Relaxed structures: MoCo3

In MoCo3, one Co atom in 18 was replaced by V, Nb or W. All runs used one cell of 24 atoms, in which the atoms and the lattice relaxed.

V substituting for Co in MoCo3 (P63/mmc), 1 in 18, spin-polarized, relaxed in r2SCAN:
24
Lattice="-2.5425 4.3932 4.1113 -2.5425 -4.3932 4.1113 5.0858 0 4.1118" pbc="T T T"
Co -1.251 -0.719 3.073
Co 1.248 -0.732 3.066
Co 0.004 1.419 3.093
Co -1.312 -3.686 5.136
Mo -2.58 -1.478 5.144
Mo 2.581 -1.478 5.134
V 0 -1.358 5.139
Co 3.848 0.72 5.138
Co -1.27 0.758 5.137
Co 1.271 0.758 5.142
Mo 0 2.94 5.139
Co -2.555 2.976 5.142
Mo 0.004 -2.962 7.218
Co 2.543 -2.956 7.195
Co -3.85 -0.728 7.203
Co -1.247 -0.732 7.213
Co 1.252 -0.719 7.205
Mo -2.545 1.431 7.172
Co -0.004 1.419 7.186
Mo 2.543 1.451 7.195
Co 1.308 3.665 7.187
Co 0.013 -1.417 9.247
Co -1.23 0.707 9.254
Co 1.239 0.72 9.252

V substituting for Co in MoCo3 (P63/mmc), 1 in 18, spin-polarized, relaxed in PBEsol:
24
Lattice="-2.5213 4.3832 4.0549 -2.5213 -4.3832 4.0549 5.0434 0 4.0554" pbc="T T T"
Co -1.234 -0.711 3.031
Co 1.229 -0.721 3.022
Co 0.004 1.407 3.046
Co -1.296 -3.669 5.064
Mo -2.533 -1.466 5.078
Mo 2.533 -1.466 5.06
V 0 -1.399 5.069
Co -1.234 0.729 5.061
Co 1.234 0.729 5.077
Co 3.835 0.707 5.076
Mo 0 2.927 5.069
Co -2.527 2.977 5.072
Mo -2.526 1.433 7.046
Mo 0.006 -2.95 7.146
Co 2.522 -2.956 7.097
Co -3.829 -0.705 7.106
Co -1.229 -0.721 7.115
Co 1.234 -0.711 7.106
Co -0.003 1.407 7.092
Mo 2.522 1.461 7.097
Co 1.308 3.679 7.086
Co 0.007 -1.406 9.121
Co -1.225 0.714 9.128
Co 1.209 0.707 9.117

Nb substituting for Co in MoCo3 (P63/mmc), 1 in 18, spin-polarized, relaxed in r2SCAN:
24
Lattice="-2.5597 4.4164 4.1487 -2.5597 -4.4164 4.1487 5.1183 0 4.148" pbc="T T T"
Co -1.273 -0.712 3.076
Co 1.276 -0.73 3.065
Co 0.014 1.429 3.117
Co -1.334 -3.718 5.174
Mo -2.651 -1.483 5.198
Mo 2.65 -1.483 5.173
Nb 0 -1.381 5.186
Co 3.879 0.726 5.191
Co -1.299 0.793 5.167
Co 1.298 0.793 5.204
Co -2.567 2.994 5.189
Mo 0 2.963 5.186
Mo -2.573 1.396 7.178
Co 1.325 3.682 7.249
Mo 0.012 -3.02 7.341
Co 2.559 -2.962 7.26
Co -3.885 -0.735 7.271
Co -1.277 -0.73 7.306
Co 1.272 -0.712 7.296
Co -0.015 1.429 7.254
Mo 2.559 1.458 7.26
Co 0.007 -1.422 9.33
Co -1.226 0.698 9.346
Co 1.238 0.726 9.328

Nb substituting for Co in MoCo3 (P63/mmc), 1 in 18, spin-polarized, relaxed in PBEsol:
24
Lattice="-2.5368 4.4032 4.0871 -2.5368 -4.4032 4.0871 5.0767 0 4.089" pbc="T T T"
Co -1.256 -0.705 3.034
Co 1.258 -0.721 3.02
Co 0.016 1.418 3.064
Co -1.312 -3.697 5.098
Mo -2.605 -1.469 5.126
Mo 2.608 -1.469 5.093
Nb 0.001 -1.431 5.11
Co 3.877 0.709 5.127
Co -1.261 0.764 5.083
Co 1.263 0.764 5.136
Mo 0.001 2.946 5.11
Co -2.537 2.993 5.108
Mo -2.546 1.398 7.028
Co 1.329 3.697 7.138
Co 2.54 -2.953 7.154
Co -3.863 -0.706 7.168
Co -1.256 -0.721 7.2
Co 1.258 -0.705 7.186
Co -0.013 1.418 7.155
Mo 2.54 1.467 7.154
Mo 0.011 -3.005 7.279
Co 0.002 -1.41 9.198
Co -1.222 0.706 9.209
Co 1.202 0.709 9.182

W substituting for Co in MoCo3 (P63/mmc), 1 in 18, spin-polarized, relaxed in r2SCAN:
24
Lattice="-2.5494 4.4117 4.1363 -2.5494 -4.4117 4.1363 5.1029 0 4.1389" pbc="T T T"
Co -1.26 -0.708 3.081
Co 1.255 -0.724 3.074
Co 0.013 1.437 3.104
Co -1.32 -3.709 5.161
Mo -2.603 -1.472 5.174
Mo 2.607 -1.472 5.168
W 0.002 -1.412 5.171
Co 3.872 0.723 5.181
Co -1.269 0.777 5.153
Co 1.273 0.777 5.19
Co -2.548 2.989 5.175
Mo 0.002 2.961 5.171
Co 2.553 -2.967 7.241
Co -3.863 -0.735 7.246
Mo -2.556 1.404 7.174
Co -0.009 1.437 7.239
Mo 2.553 1.455 7.241
Co 1.317 3.676 7.233
Mo 0.01 -3.007 7.306
Co -1.252 -0.724 7.269
Co 1.263 -0.708 7.261
Co 0.002 -1.423 9.305
Co -1.226 0.703 9.318
Co 1.235 0.723 9.301

W substituting for Co in MoCo3 (P63/mmc), 1 in 18, spin-polarized, relaxed in PBEsol:
24
Lattice="-2.5337 4.4065 4.0677 -2.5337 -4.4065 4.0677 5.0683 0 4.0683" pbc="T T T"
Co -1.252 -0.695 3.024
Co 1.255 -0.714 3.013
Co 0.005 1.416 3.05
Co -1.314 -3.708 5.078
Mo -2.585 -1.476 5.094
Mo 2.586 -1.476 5.075
W 0 -1.422 5.085
Co 3.861 0.71 5.097
Co -1.251 0.753 5.066
Co 1.252 0.753 5.103
Mo 0 2.937 5.085
Co -2.531 2.994 5.088
Co 2.535 -2.975 7.119
Co -3.854 -0.709 7.128
Co 1.253 -0.695 7.146
Mo -2.543 1.422 7.061
Co -0.004 1.416 7.12
Mo 2.535 1.474 7.119
Co 1.321 3.697 7.109
Mo 0.01 -2.984 7.177
Co -1.254 -0.714 7.157
Co -0.002 -1.413 9.149
Co 1.208 0.71 9.141
Co -1.219 0.698 9.16
